Relaxed structures: TlCl

In TlCl, every Tl atom was replaced by Li, K or Ag. Each began in the structure of TlCl, and the atoms and the lattice relaxed within its symmetry.

TlCl (Fm-3m), relaxed in LDA (VASP):
{"group": "Fm-3m", "cell": {"a": 6.199}, "sites": [["Cl", "4b", 0, 0, 0.5], ["Tl", "4a", 0, 0, 0]]}

KCl (Fm-3m), held on the lattice of TlCl, relaxed in PBEsol (Quantum ESPRESSO):
{"group": "Fm-3m", "cell": {"a": 6.328}, "sites": [["Cl", "4b", 0, 0, 0.5], ["K", "4a", 0, 0, 0]]}

KCl (Fm-3m), held on the lattice of TlCl, relaxed in LDA (VASP):
{"group": "Fm-3m", "cell": {"a": 6.199}, "sites": [["Cl", "4b", 0, 0, 0.5], ["K", "4a", 0, 0, 0]]}
